Relaxed structures: TiRuNiAl

In TiRuNiAl, one Ni atom in 8 was replaced by Mn or Cu. All runs used one cell of 32 atoms, in which the atoms and the lattice relaxed.

TiRuNiAl (F-43m), relaxed in HSE06:
{"group": "F-43m", "cell": {"a": 5.943}, "sites": [["Al", "4b", 0, 0, 0.5], ["Ni", "4d", 0.25, 0.25, 0.75], ["Ru", "4c", 0.25, 0.25, 0.25], ["Ti", "4a", 0, 0, 0]]}

Mn substituting for Ni in TiRuNiAl (F-43m), 1 in 8, relaxed in r2SCAN:
{"group": "F-43m", "cell": {"a": 11.908}, "sites": [["Al", "16e", 0.1238, 0.1238, 0.3762], ["Al", "16e", 0.1257, 0.1257, 0.8743], ["Mn", "4d", 0.25, 0.25, 0.75], ["Ni", "4c", 0.25, 0.25, 0.25], ["Ni", "24f", 0, 0, 0.2494], ["Ru", "4a", 0, 0, 0], ["Ru", "4b", 0, 0, 0.5], ["Ru", "24g", 0.0024, 0.25, 0.25], ["Ti", "16e", 0.1245, 0.1245, 0.1245], ["Ti", "16e", 0.1275, 0.1275, 0.6275]]}

Mn substituting for Ni in TiRuNiAl (F-43m), 1 in 8, relaxed in PBEsol:
{"group": "F-43m", "cell": {"a": 11.861}, "sites": [["Al", "16e", 0.1238, 0.1238, 0.3762], ["Al", "16e", 0.1254, 0.1254, 0.8746], ["Mn", "4d", 0.25, 0.25, 0.75], ["Ni", "4c", 0.25, 0.25, 0.25], ["Ni", "24f", 0, 0, 0.2494], ["Ru", "4a", 0, 0, 0], ["Ru", "4b", 0, 0, 0.5], ["Ru", "24g", 0.0021, 0.25, 0.25], ["Ti", "16e", 0.1246, 0.1246, 0.1246], ["Ti", "16e", 0.1275, 0.1275, 0.6275]]}

Mn substituting for Ni in TiRuNiAl (F-43m), 1 in 8, relaxed in r2SCAN+rVV10:
{"group": "F-43m", "cell": {"a": 11.88}, "sites": [["Al", "16e", 0.1238, 0.1238, 0.3762], ["Al", "16e", 0.1257, 0.1257, 0.8743], ["Mn", "4d", 0.25, 0.25, 0.75], ["Ni", "4c", 0.25, 0.25, 0.25], ["Ni", "24f", 0, 0, 0.2494], ["Ru", "4a", 0, 0, 0], ["Ru", "4b", 0, 0, 0.5], ["Ru", "24g", 0.0024, 0.25, 0.25], ["Ti", "16e", 0.1245, 0.1245, 0.1245], ["Ti", "16e", 0.1274, 0.1274, 0.6274]]}

Mn substituting for Ni in TiRuNiAl (F-43m), 1 in 8, relaxed in HSE06:
{"group": "F-43m", "cell": {"a": 11.875}, "sites": [["Al", "16e", 0.1237, 0.1237, 0.3763], ["Al", "16e", 0.1262, 0.1262, 0.8738], ["Mn", "4d", 0.25, 0.25, 0.75], ["Ni", "4c", 0.25, 0.25, 0.25], ["Ni", "24f", 0, 0, 0.2495], ["Ru", "4a", 0, 0, 0], ["Ru", "4b", 0, 0, 0.5], ["Ru", "24g", 0.0028, 0.25, 0.25], ["Ti", "16e", 0.1243, 0.1243, 0.1243], ["Ti", "16e", 0.1279, 0.1279, 0.6279]]}

Cu substituting for Ni in TiRuNiAl (F-43m), 1 in 8, relaxed in r2SCAN:
{"group": "F-43m", "cell": {"a": 11.935}, "sites": [["Al", "16e", 0.1249, 0.1249, 0.8751], ["Al", "16e", 0.1252, 0.1252, 0.3748], ["Cu", "4d", 0.25, 0.25, 0.75], ["Ni", "4c", 0.25, 0.25, 0.25], ["Ni", "24f", 0, 0, 0.25], ["Ru", "4a", 0, 0, 0], ["Ru", "4b", 0, 0, 0.5], ["Ru", "24g", 0.0007, 0.25, 0.25], ["Ti", "16e", 0.1246, 0.1246, 0.6246], ["Ti", "16e", 0.1251, 0.1251, 0.1251]]}

Cu substituting for Ni in TiRuNiAl (F-43m), 1 in 8, relaxed in PBEsol:
{"group": "F-43m", "cell": {"a": 11.889}, "sites": [["Al", "16e", 0.1248, 0.1248, 0.8752], ["Al", "16e", 0.1252, 0.1252, 0.3748], ["Cu", "4d", 0.25, 0.25, 0.75], ["Ni", "4c", 0.25, 0.25, 0.25], ["Ni", "24f", 0, 0, 0.25], ["Ru", "4a", 0, 0, 0], ["Ru", "4b", 0, 0, 0.5], ["Ru", "24g", 0.0004, 0.25, 0.25], ["Ti", "16e", 0.1244, 0.1244, 0.6244], ["Ti", "16e", 0.1251, 0.1251, 0.1251]]}

Cu substituting for Ni in TiRuNiAl (F-43m), 1 in 8, relaxed in r2SCAN+rVV10:
{"group": "F-43m", "cell": {"a": 11.907}, "sites": [["Al", "16e", 0.1249, 0.1249, 0.8751], ["Al", "16e", 0.1252, 0.1252, 0.3748], ["Cu", "4d", 0.25, 0.25, 0.75], ["Ni", "4c", 0.25, 0.25, 0.25], ["Ni", "24f", 0, 0, 0.25], ["Ru", "4a", 0, 0, 0], ["Ru", "4b", 0, 0, 0.5], ["Ru", "24g", 0.0007, 0.25, 0.25], ["Ti", "16e", 0.1246, 0.1246, 0.6246], ["Ti", "16e", 0.1251, 0.1251, 0.1251]]}

Cu substituting for Ni in TiRuNiAl (F-43m), 1 in 8, relaxed in HSE06:
{"group": "F-43m", "cell": {"a": 11.907}, "sites": [["Al", "16e", 0.125, 0.125, 0.375], ["Al", "16e", 0.1256, 0.1256, 0.8744], ["Cu", "4d", 0.25, 0.25, 0.75], ["Ni", "4c", 0.25, 0.25, 0.25], ["Ni", "24f", 0, 0, 0.2501], ["Ru", "4a", 0, 0, 0], ["Ru", "4b", 0, 0, 0.5], ["Ru", "24g", 0.0019, 0.25, 0.25], ["Ti", "16e", 0.1249, 0.1249, 0.1249], ["Ti", "16e", 0.1255, 0.1255, 0.6255]]}
